Relaxed structures: Sr2CaO3

In Sr2CaO3, one Ca atom in 4 was replaced by Na, Sc or Sb. All runs used one cell of 24 atoms, in which the atoms and the lattice relaxed.

Sr2CaO3 (Fddd), relaxed in PBEsol (VASP):
{"group": "Fddd", "origin": 2, "cell": {"a": 7.101, "b": 10.039, "c": 21.29}, "sites": [["Ca", "16g", 0.125, 0.125, 0.5419], ["O", "16e", 0.114, 0.375, 0.875], ["O", "32h", 0.1197, 0.3694, 0.7108], ["Sr", "16g", 0.125, 0.125, 0.041], ["Sr", "16g", 0.125, 0.125, 0.376]]}

Na substituting for Ca in Sr2CaO3 (Fddd), 1 in 4, spin-polarized, relaxed in r2SCAN (VASP):
24
Lattice="3.5875 5.0657 0 -3.5714 5.0542 0 3.5795 0.0057 10.7452" pbc="T T T"
Sr 1.794 2.533 0.068
O -0.035 2.466 1.754
Sr 0.008 5.06 1.822
Ca 3.588 5.066 1.791
O 0.051 7.654 1.754
O -1.824 5.008 3.519
O 1.84 5.112 3.519
Na 1.794 2.533 3.588
Sr 1.802 7.593 3.569
Sr 3.588 5.066 5.327
Sr 0.008 5.06 5.374
O 3.572 2.538 5.478
O 3.603 7.594 5.478
Ca 1.794 2.533 7.128
O 1.756 4.993 7.22
O 5.419 5.139 7.22
Sr 1.802 7.593 7.199
O 3.547 2.476 8.908
Sr 3.588 5.066 8.937
O 3.628 7.655 8.908
Ca 0.008 5.06 8.955
Sr 1.794 2.533 10.711
O 1.724 5.075 10.732
O 5.451 5.056 10.732

Na substituting for Ca in Sr2CaO3 (Fddd), 1 in 4, spin-polarized, relaxed in PBEsol (VASP):
24
Lattice="3.5643 5.0322 0 -3.5478 5.0205 0 3.556 0.0059 10.6767" pbc="T T T"
Sr 1.782 2.516 0.068
O -0.038 2.45 1.737
O 0.055 7.602 1.737
Sr 0.008 5.026 1.813
Ca 3.564 5.032 1.786
O -1.814 4.968 3.496
O 1.83 5.084 3.496
Sr 1.79 7.542 3.545
Na 1.782 2.516 3.565
Sr 0.008 5.026 5.337
Sr 3.564 5.032 5.289
O 3.551 2.521 5.451
O 3.578 7.543 5.451
Ca 1.782 2.516 7.083
O 1.743 4.956 7.173
O 5.385 5.108 7.173
Sr 1.79 7.542 7.154
O 3.524 2.459 8.853
Ca 0.008 5.026 8.897
Sr 3.564 5.032 8.879
O 3.605 7.605 8.853
Sr 1.782 2.516 10.644
O 1.714 5.044 10.659
O 5.415 5.021 10.659

Sc substituting for Ca in Sr2CaO3 (Fddd), 1 in 4, relaxed in r2SCAN (VASP):
24
Lattice="3.5348 5.009 0 -3.552 5.0211 0 3.5434 -0.0061 10.6145" pbc="T T T"
Sr 1.767 2.504 0.033
O -1.87 5.002 0.025
O 1.852 5.028 0.025
Sr -0.009 5.015 1.789
Ca 3.535 5.009 1.787
O 0.14 2.453 1.965
O -0.158 7.577 1.965
Sc 1.767 2.504 3.549
O 1.8 4.766 3.486
O -1.817 5.264 3.486
Sr 1.759 7.519 3.543
O 0.204 2.51 5.151
O 3.331 2.499 5.151
Sr -0.009 5.015 5.31
Sr 3.535 5.009 5.285
Ca 1.767 2.504 7.049
O 1.726 4.959 7.127
O 5.344 5.059 7.127
Sr 1.759 7.519 7.066
O 3.505 2.443 8.78
Ca -0.009 5.015 8.846
Sr 3.535 5.009 8.841
O 3.565 7.575 8.78
Sr 1.767 2.504 10.594

Sc substituting for Ca in Sr2CaO3 (Fddd), 1 in 4, relaxed in PBEsol (VASP):
24
Lattice="3.5098 4.9734 0 -3.5261 4.9849 0 3.5179 -0.0058 10.5394" pbc="T T T"
Sr 1.755 2.487 0.034
O -1.858 4.967 0.026
O 1.841 4.992 0.026
Sr -0.008 4.979 1.776
Ca 3.51 4.973 1.773
O 0.142 2.436 1.952
O -0.158 7.522 1.952
Sc 1.755 2.487 3.523
O 1.788 4.732 3.462
O -1.804 5.227 3.462
Sr 1.747 7.466 3.517
O 0.203 2.492 5.113
O 3.306 2.481 5.113
Sr 3.51 4.973 5.247
Sr -0.008 4.979 5.273
Ca 1.755 2.487 6.999
Sr 1.747 7.466 7.019
O 1.714 4.923 7.076
O 5.306 5.023 7.076
O 3.48 2.426 8.717
O 3.54 7.521 8.717
Ca -0.008 4.979 8.783
Sr 3.51 4.973 8.779
Sr 1.755 2.487 10.516

Sb substituting for Ca in Sr2CaO3 (Fddd), 1 in 4, relaxed in r2SCAN (VASP):
24
Lattice="3.5893 5.0672 0.0019 -3.5931 5.0699 -0.0054 3.6021 -0.005 10.7854" pbc="T T T"
O -1.899 5.107 0.001
O 1.883 5.09 0.036
Ca 3.6 4.97 1.73
O 0.083 7.675 1.65
Sr -0.108 5.143 1.767
O 0.133 2.499 2.086
O 1.679 4.755 3.545
O -1.973 4.921 3.502
Sb 1.549 2.638 3.602
Sr 1.612 7.579 3.587
O 0.15 2.569 5.145
Sr 3.573 5.018 5.414
Sr -0.088 5.14 5.443
O 3.642 2.557 5.582
Ca 1.888 2.561 7.247
O 1.76 5.011 7.222
O 5.414 5.163 7.238
Sr 1.84 7.607 7.243
O 3.612 2.486 8.929
O 3.69 7.687 8.925
Ca 0.04 5.081 8.984
Sr 3.622 5.09 8.987
Sr 1.841 2.538 10.706
Sr 1.838 7.635 10.757

Sb substituting for Ca in Sr2CaO3 (Fddd), 1 in 4, relaxed in PBEsol (VASP):
24
Lattice="3.5585 5.0281 0.001 -3.5596 5.0289 -0.0038 3.5663 -0.0034 10.69" pbc="T T T"
O 1.863 5.049 0.033
O -1.883 5.056 0.006
Ca 3.565 4.952 1.722
O 0.048 7.617 1.689
Sr -0.079 5.085 1.752
O 0.127 2.473 2.029
O 1.708 4.757 3.51
O -1.922 4.933 3.481
Sb 1.593 2.587 3.567
Sr 1.642 7.532 3.558
O 0.152 2.537 5.138
Sr 3.541 4.991 5.365
Sr -0.069 5.081 5.392
O 3.569 2.534 5.483
Ca 1.846 2.534 7.173
O 1.738 4.973 7.161
O 5.363 5.115 7.172
Sr 1.804 7.547 7.171
O 3.559 2.466 8.845
O 3.638 7.623 8.848
Ca 0.025 5.038 8.906
Sr 3.577 5.046 8.906
Sr 1.805 2.519 10.619
Sr 1.807 7.568 10.665
